Relaxed structures: Hf2SnGeO8

In Hf2SnGeO8, one Sn atom in 4 was replaced by Ga or Ta. All runs used one cell of 48 atoms, in which the atoms and the lattice relaxed.

Hf2SnGeO8 (Pm), relaxed in r2SCAN:
{"group": "Pm", "cell": {"a": 4.702, "b": 3.145, "c": 9.434, "beta": 90.7}, "sites": [["Ge", "1b", 0.4986, 0.5, 0.2519], ["Hf", "1a", 0.0031, 0, 0.0125], ["Hf", "1b", 0.4992, 0.5, 0.7478], ["O", "1a", 0.3024, 0, 0.8484], ["O", "1a", 0.3181, 0, 0.3419], ["O", "1a", 0.6824, 0, 0.1625], ["O", "1a", 0.6992, 0, 0.6468], ["O", "1b", 0.189, 0.5, 0.5887], ["O", "1b", 0.2182, 0.5, 0.1127], ["O", "1b", 0.7872, 0.5, 0.3884], ["O", "1b", 0.8084, 0.5, 0.9114], ["Sn", "1a", 0.9943, 0, 0.4869]]}

Hf2SnGeO8 (Pm), relaxed in PBEsol:
{"group": "Pm", "cell": {"a": 4.707, "b": 3.145, "c": 9.436, "beta": 90.65}, "sites": [["Ge", "1b", 0.4983, 0.5, 0.2514], ["Hf", "1a", 0.0026, 0, 0.0118], ["Hf", "1b", 0.4992, 0.5, 0.7484], ["O", "1a", 0.302, 0, 0.8483], ["O", "1a", 0.319, 0, 0.3419], ["O", "1a", 0.6825, 0, 0.1615], ["O", "1a", 0.6987, 0, 0.6479], ["O", "1b", 0.1901, 0.5, 0.5897], ["O", "1b", 0.2165, 0.5, 0.1115], ["O", "1b", 0.7884, 0.5, 0.3885], ["O", "1b", 0.808, 0.5, 0.9114], ["Sn", "1a", 0.9946, 0, 0.4875]]}

Hf2SnGeO8 (Pm), relaxed in r2SCAN+D3(BJ)-ATM:
{"group": "Pm", "cell": {"a": 4.693, "b": 3.142, "c": 9.419, "beta": 90.7}, "sites": [["Ge", "1b", 0.4986, 0.5, 0.252], ["Hf", "1a", 0.0031, 0, 0.0126], ["Hf", "1b", 0.4992, 0.5, 0.7478], ["O", "1a", 0.302, 0, 0.8483], ["O", "1a", 0.318, 0, 0.3419], ["O", "1a", 0.6825, 0, 0.1626], ["O", "1a", 0.6996, 0, 0.6468], ["O", "1b", 0.1893, 0.5, 0.5886], ["O", "1b", 0.2184, 0.5, 0.1127], ["O", "1b", 0.787, 0.5, 0.3885], ["O", "1b", 0.8081, 0.5, 0.9115], ["Sn", "1a", 0.9943, 0, 0.4869]]}

Hf2SnGeO8 (Pm), relaxed in HSE06:
{"group": "Pm", "cell": {"a": 4.698, "b": 3.143, "c": 9.429, "beta": 90.71}, "sites": [["Ge", "1b", 0.4986, 0.5, 0.2521], ["Hf", "1a", 0.0035, 0, 0.0128], ["Hf", "1b", 0.4994, 0.5, 0.7475], ["O", "1a", 0.3034, 0, 0.8484], ["O", "1a", 0.3175, 0, 0.3416], ["O", "1a", 0.6818, 0, 0.1631], ["O", "1a", 0.6989, 0, 0.6464], ["O", "1b", 0.1878, 0.5, 0.5882], ["O", "1b", 0.2185, 0.5, 0.1129], ["O", "1b", 0.7869, 0.5, 0.3888], ["O", "1b", 0.8095, 0.5, 0.9114], ["Sn", "1a", 0.9942, 0, 0.4867]]}

Hf2SnGeO8 (Pm), relaxed in HSE12s:
{"group": "Pm", "cell": {"a": 4.672, "b": 3.132, "c": 9.384, "beta": 90.73}, "sites": [["Ge", "1b", 0.4988, 0.5, 0.2525], ["Hf", "1a", 0.0039, 0, 0.0133], ["Hf", "1b", 0.4996, 0.5, 0.7471], ["O", "1a", 0.3035, 0, 0.8484], ["O", "1a", 0.317, 0, 0.3416], ["O", "1a", 0.6816, 0, 0.1638], ["O", "1a", 0.6993, 0, 0.6457], ["O", "1b", 0.1872, 0.5, 0.5875], ["O", "1b", 0.2195, 0.5, 0.1135], ["O", "1b", 0.7862, 0.5, 0.3888], ["O", "1b", 0.8096, 0.5, 0.9114], ["Sn", "1a", 0.9941, 0, 0.4863]]}

Ga substituting for Sn in Hf2SnGeO8 (Pm), 1 in 4, relaxed in r2SCAN:
48
Lattice="4.694 6.2593 0.032 4.694 -6.2593 0.032 4.63 0 -9.3851" pbc="T T T"
Hf 4.622 0 -9.307
Hf 9.308 -3.135 -9.247
Hf 9.301 0 -9.209
Hf 9.308 3.135 -9.247
O 8.304 -4.703 -8.296
O 8.3 -1.577 -8.279
O 8.3 1.577 -8.279
O 8.304 4.703 -8.296
O 6.14 0 -7.868
O 10.817 -3.137 -7.8
O 10.83 0 -7.791
O 10.817 3.137 -7.8
Ge 7.026 -4.716 -6.959
Ge 6.968 -1.558 -6.983
Ge 6.968 1.558 -6.983
Ge 7.026 4.716 -6.959
O 7.865 0 -6.156
O 7.841 -3.144 -6.13
O 3.189 0 -6.14
O 7.841 3.144 -6.13
O 10.343 -1.573 -5.682
O 5.641 -1.504 -5.71
O 5.641 1.504 -5.71
O 10.343 1.573 -5.682
Sn 4.693 -3.078 -4.804
Ga 4.692 0 -4.786
Sn 9.376 0 -4.754
Sn 4.693 3.078 -4.804
O 3.802 -1.502 -3.862
O 3.802 1.502 -3.862
O 8.464 -1.587 -3.832
O 8.464 1.587 -3.832
O 6.081 -3.144 -3.292
O 6.066 0 -3.317
O 6.081 3.144 -3.292
O 10.758 0 -3.235
Hf 2.381 -1.562 -2.389
Hf 6.996 -1.551 -2.363
Hf 2.381 1.562 -2.389
Hf 6.996 1.551 -2.363
O 3.27 -3.141 -1.414
O 3.266 0 -1.38
O 7.961 0 -1.394
O 3.27 3.141 -1.414
O 5.603 -4.688 -0.802
O 5.588 -1.557 -0.789
O 5.588 1.557 -0.789
O 5.603 4.688 -0.802

Ga substituting for Sn in Hf2SnGeO8 (Pm), 1 in 4, relaxed in PBEsol:
48
Lattice="4.6998 6.2573 0.0302 4.6998 -6.2573 0.0302 4.6395 0 -9.3887" pbc="T T T"
Hf 9.326 -3.134 -9.259
Hf 4.636 0 -9.317
Hf 9.326 3.134 -9.259
Hf 9.314 0 -9.219
O 8.329 -4.702 -8.311
O 8.32 -1.579 -8.294
O 8.32 1.579 -8.294
O 8.329 4.702 -8.311
O 6.152 0 -7.882
O 10.834 -3.13 -7.815
O 10.844 0 -7.807
O 10.834 3.13 -7.815
Ge 7.037 -4.714 -6.971
Ge 6.981 -1.559 -6.99
Ge 6.981 1.559 -6.99
Ge 7.037 4.714 -6.971
O 7.876 0 -6.162
O 7.848 -3.139 -6.133
O 3.191 0 -6.143
O 7.848 3.139 -6.133
O 10.353 -1.573 -5.686
O 5.641 -1.5 -5.714
O 5.641 1.5 -5.714
O 10.353 1.573 -5.686
Sn 4.699 -3.076 -4.801
Ga 4.695 0 -4.788
Sn 9.389 0 -4.751
Sn 4.699 3.076 -4.801
O 3.806 -1.498 -3.855
O 3.806 1.498 -3.855
O 8.473 -1.587 -3.824
O 8.473 1.587 -3.824
O 6.094 -3.144 -3.286
O 6.079 0 -3.311
O 6.094 3.144 -3.286
O 10.777 0 -3.228
Hf 2.387 -1.563 -2.384
Hf 7.005 -1.549 -2.359
Hf 7.005 1.549 -2.359
Hf 2.387 1.563 -2.384
O 3.275 -3.141 -1.414
O 3.27 0 -1.38
O 7.973 0 -1.396
O 3.275 3.141 -1.414
O 5.613 -4.686 -0.807
O 5.594 -1.555 -0.794
O 5.594 1.555 -0.794
O 5.613 4.686 -0.807

Ga substituting for Sn in Hf2SnGeO8 (Pm), 1 in 4, relaxed in r2SCAN+D3(BJ)-ATM:
48
Lattice="4.6852 6.2531 0.0316 4.6852 -6.2531 0.0316 4.6221 0 -9.3704" pbc="T T T"
Hf 4.614 0 -9.293
Hf 9.291 -3.132 -9.232
Hf 9.284 0 -9.194
Hf 9.291 3.132 -9.232
O 8.289 -4.699 -8.283
O 8.284 -1.576 -8.266
O 8.284 1.576 -8.266
O 8.289 4.699 -8.283
O 6.129 0 -7.856
O 10.796 -3.133 -7.787
O 10.81 0 -7.778
O 10.796 3.133 -7.787
Ge 6.956 -1.557 -6.972
Ge 6.956 1.557 -6.972
Ge 7.014 -4.711 -6.948
Ge 7.014 4.711 -6.948
O 7.828 -3.14 -6.122
O 3.185 0 -6.129
O 7.852 0 -6.148
O 7.828 3.14 -6.122
O 10.326 -1.571 -5.673
O 5.631 -1.502 -5.701
O 5.631 1.502 -5.701
O 10.326 1.571 -5.673
Sn 4.684 -3.075 -4.797
Ga 4.684 0 -4.779
Sn 4.684 3.075 -4.797
Sn 9.359 0 -4.747
O 3.794 -1.5 -3.857
O 3.794 1.5 -3.857
O 8.446 -1.586 -3.827
O 8.446 1.586 -3.827
O 6.068 -3.141 -3.287
O 6.052 0 -3.313
O 6.068 3.141 -3.287
O 10.736 0 -3.23
Hf 2.377 -1.561 -2.385
Hf 6.982 -1.549 -2.36
Hf 6.982 1.549 -2.36
Hf 2.377 1.561 -2.385
O 3.265 -3.139 -1.413
O 3.261 0 -1.377
O 7.947 0 -1.394
O 3.265 3.139 -1.413
O 5.595 -4.683 -0.801
O 5.579 -1.555 -0.788
O 5.579 1.555 -0.788
O 5.595 4.683 -0.801

Ta substituting for Sn in Hf2SnGeO8 (Pm), 1 in 4, spin-polarized, relaxed in r2SCAN:
48
Lattice="4.6975 6.3087 0.0302 4.6975 -6.3087 0.0302 4.6372 0 -9.3968" pbc="T T T"
Hf 9.319 -3.154 -9.252
Hf 4.629 0 -9.29
Hf 9.319 3.154 -9.252
Hf 9.315 0 -9.236
O 8.325 -4.736 -8.306
O 8.315 -1.582 -8.318
O 8.315 1.582 -8.318
O 8.325 4.736 -8.306
O 6.139 0 -7.86
O 10.828 -3.144 -7.825
O 10.85 0 -7.818
O 10.828 3.144 -7.825
Ge 7.004 -4.719 -7.016
Ge 7.003 -1.574 -7.004
Ge 7.003 1.574 -7.004
Ge 7.004 4.719 -7.016
O 7.856 -3.151 -6.155
O 3.209 0 -6.153
O 7.866 0 -6.16
O 7.856 3.151 -6.155
O 5.643 -1.559 -5.711
O 10.375 -1.563 -5.689
O 5.643 1.559 -5.711
O 10.375 1.563 -5.689
Sn 9.391 -3.138 -4.777
Ta 4.695 0 -4.81
Sn 9.389 0 -4.772
Sn 9.391 3.138 -4.777
O 3.798 -1.573 -3.863
O 3.798 1.573 -3.863
O 8.47 -1.566 -3.823
O 8.47 1.566 -3.823
O 6.093 -3.16 -3.284
O 6.058 0 -3.311
O 10.786 0 -3.252
O 6.093 3.16 -3.284
Hf 2.346 -1.574 -2.366
Hf 2.346 1.574 -2.366
Hf 7.028 -1.581 -2.33
Hf 7.028 1.581 -2.33
O 3.268 -3.161 -1.413
O 3.271 0 -1.401
O 7.958 0 -1.382
O 3.268 3.161 -1.413
O 5.596 -4.729 -0.802
O 5.587 -1.573 -0.804
O 5.587 1.573 -0.804
O 5.596 4.729 -0.802

Ta substituting for Sn in Hf2SnGeO8 (Pm), 1 in 4, spin-polarized, relaxed in PBEsol:
48
Lattice="4.7159 6.2995 0.0182 4.7159 -6.2995 0.0182 4.6797 0 -9.4327" pbc="T T T"
Hf 9.383 -3.144 -9.304
Hf 4.656 0 -9.318
Hf 9.391 0 -9.296
Hf 9.383 3.144 -9.304
O 8.392 -4.722 -8.367
O 8.399 -1.578 -8.38
O 8.399 1.578 -8.38
O 8.392 4.722 -8.367
O 10.891 -3.17 -7.879
O 6.189 0 -7.925
O 10.922 0 -7.877
O 10.891 3.17 -7.879
Ge 7.05 -4.71 -7.056
Ge 7.054 -1.562 -7.056
Ge 7.054 1.562 -7.056
Ge 7.05 4.71 -7.056
O 7.895 -3.145 -6.18
O 3.248 0 -6.171
O 7.911 0 -6.205
O 7.895 3.145 -6.18
O 10.42 -1.566 -5.731
O 5.66 -1.502 -5.728
O 5.66 1.502 -5.728
O 10.42 1.566 -5.731
Sn 9.44 -3.139 -4.811
Ta 4.695 0 -4.796
Sn 9.431 0 -4.803
Sn 9.44 3.139 -4.811
O 3.816 -1.515 -3.869
O 3.816 1.515 -3.869
O 8.513 -1.572 -3.834
O 8.513 1.572 -3.834
O 6.129 -3.151 -3.309
O 6.094 0 -3.331
O 10.844 0 -3.281
O 6.129 3.151 -3.309
Hf 7.047 -4.73 -2.33
Hf 7.071 -1.58 -2.347
Hf 7.071 1.58 -2.347
Hf 7.047 4.73 -2.33
O 3.289 -3.149 -1.432
O 3.286 0 -1.412
O 7.993 0 -1.405
O 3.289 3.149 -1.432
O 5.613 -4.728 -0.834
O 5.626 -1.575 -0.831
O 5.626 1.575 -0.831
O 5.613 4.728 -0.834

Ta substituting for Sn in Hf2SnGeO8 (Pm), 1 in 4, spin-polarized, relaxed in r2SCAN+D3(BJ)-ATM:
48
Lattice="4.6885 6.3016 0.03 4.6885 -6.3016 0.03 4.6288 0 -9.3805" pbc="T T T"
Hf 4.621 0 -9.273
Hf 9.301 -3.151 -9.236
Hf 9.297 0 -9.219
Hf 9.301 3.151 -9.236
O 8.31 -4.731 -8.291
O 8.298 -1.58 -8.302
O 8.298 1.58 -8.302
O 8.31 4.731 -8.291
O 10.808 -3.14 -7.812
O 6.128 0 -7.846
O 10.829 0 -7.805
O 10.808 3.14 -7.812
Ge 6.991 -4.714 -7.004
Ge 6.99 -1.572 -6.992
Ge 6.99 1.572 -6.992
Ge 6.991 4.714 -7.004
O 7.841 -3.147 -6.145
O 3.202 0 -6.143
O 7.851 0 -6.149
O 7.841 3.147 -6.145
O 5.632 -1.558 -5.702
O 10.355 -1.561 -5.68
O 5.632 1.558 -5.702
O 10.355 1.561 -5.68
Sn 9.373 -3.134 -4.77
Ta 4.686 0 -4.802
Sn 9.371 0 -4.764
Sn 9.373 3.134 -4.77
O 3.789 -1.573 -3.858
O 3.789 1.573 -3.858
O 8.453 -1.564 -3.817
O 8.453 1.564 -3.817
O 6.08 -3.157 -3.28
O 6.046 0 -3.306
O 6.08 3.157 -3.28
O 10.765 0 -3.248
Hf 2.342 -1.572 -2.363
Hf 2.342 1.572 -2.363
Hf 7.015 -1.58 -2.326
Hf 7.015 1.58 -2.326
O 3.264 -3.158 -1.411
O 3.266 0 -1.399
O 7.945 0 -1.379
O 3.264 3.158 -1.411
O 5.587 -4.724 -0.801
O 5.578 -1.571 -0.802
O 5.578 1.571 -0.802
O 5.587 4.724 -0.801

Ta substituting for Sn in Hf2SnGeO8 (Pm), 1 in 4, spin-polarized, relaxed in HSE06:
48
Lattice="4.6895 6.307 0.0328 4.6895 -6.307 0.0328 4.624 0 -9.381" pbc="T T T"
Hf 4.619 0 -9.274
Hf 9.295 -3.155 -9.231
Hf 9.289 0 -9.214
Hf 9.295 3.155 -9.231
O 8.304 -4.737 -8.287
O 8.288 -1.581 -8.296
O 8.288 1.581 -8.296
O 8.304 4.737 -8.287
O 10.808 -3.136 -7.804
O 6.125 0 -7.834
O 10.825 0 -7.795
O 10.808 3.136 -7.804
Ge 6.988 -4.719 -7.001
Ge 6.987 -1.576 -6.983
Ge 6.987 1.576 -6.983
Ge 6.988 4.719 -7.001
O 7.845 -3.149 -6.149
O 3.196 0 -6.147
O 7.852 0 -6.146
O 7.845 3.149 -6.149
O 5.639 -1.578 -5.7
O 10.355 -1.563 -5.672
O 5.639 1.578 -5.7
O 10.355 1.563 -5.672
Sn 9.374 -3.136 -4.768
Ta 4.687 0 -4.81
Sn 9.373 0 -4.761
Sn 9.374 3.136 -4.768
O 3.795 -1.595 -3.86
O 3.795 1.595 -3.86
O 8.46 -1.565 -3.82
O 8.46 1.565 -3.82
O 6.082 -3.161 -3.278
O 6.048 0 -3.305
O 6.082 3.161 -3.278
O 10.768 0 -3.246
Hf 2.349 -1.575 -2.372
Hf 2.349 1.575 -2.372
Hf 7.011 -1.58 -2.327
Hf 7.011 1.58 -2.327
O 3.254 -3.163 -1.405
O 3.259 0 -1.398
O 7.938 0 -1.375
O 3.254 3.163 -1.405
O 5.582 -4.726 -0.795
O 5.567 -1.572 -0.798
O 5.567 1.572 -0.798
O 5.582 4.726 -0.795

Ta substituting for Sn in Hf2SnGeO8 (Pm), 1 in 4, spin-polarized, relaxed in HSE12s:
48
Lattice="4.6654 6.2849 0.0333 4.6654 -6.2849 0.0333 4.599 0 -9.3374" pbc="T T T"
Hf 9.244 -3.144 -9.183
Hf 4.592 0 -9.224
Hf 9.239 0 -9.168
Hf 9.244 3.144 -9.183
O 8.256 -4.72 -8.241
O 8.24 -1.574 -8.25
O 8.24 1.574 -8.25
O 8.256 4.72 -8.241
O 10.756 -3.125 -7.762
O 6.094 0 -7.789
O 10.77 0 -7.754
O 10.756 3.125 -7.762
Ge 6.949 -4.701 -6.966
Ge 6.949 4.701 -6.966
Ge 6.95 -1.57 -6.946
Ge 6.95 1.57 -6.946
O 7.808 -3.136 -6.121
O 3.176 0 -6.121
O 7.812 0 -6.115
O 7.808 3.136 -6.121
O 5.615 -1.582 -5.678
O 5.615 1.582 -5.678
O 10.303 -1.558 -5.647
O 10.303 1.558 -5.647
Ta 4.66 0 -4.791
Sn 9.326 -3.125 -4.749
Sn 9.326 0 -4.742
Sn 9.326 3.125 -4.749
O 3.776 -1.595 -3.845
O 8.421 -1.56 -3.806
O 3.776 1.595 -3.845
O 8.421 1.56 -3.806
O 6.048 -3.149 -3.269
O 6.018 0 -3.293
O 6.048 3.149 -3.269
O 10.712 0 -3.237
Hf 2.334 -1.57 -2.362
Hf 2.334 1.57 -2.362
Hf 6.975 -1.575 -2.319
Hf 6.975 1.575 -2.319
O 3.235 -3.152 -1.397
O 3.241 0 -1.392
O 7.896 0 -1.366
O 3.235 3.152 -1.397
O 5.552 -4.71 -0.79
O 5.537 -1.567 -0.794
O 5.537 1.567 -0.794
O 5.552 4.71 -0.79
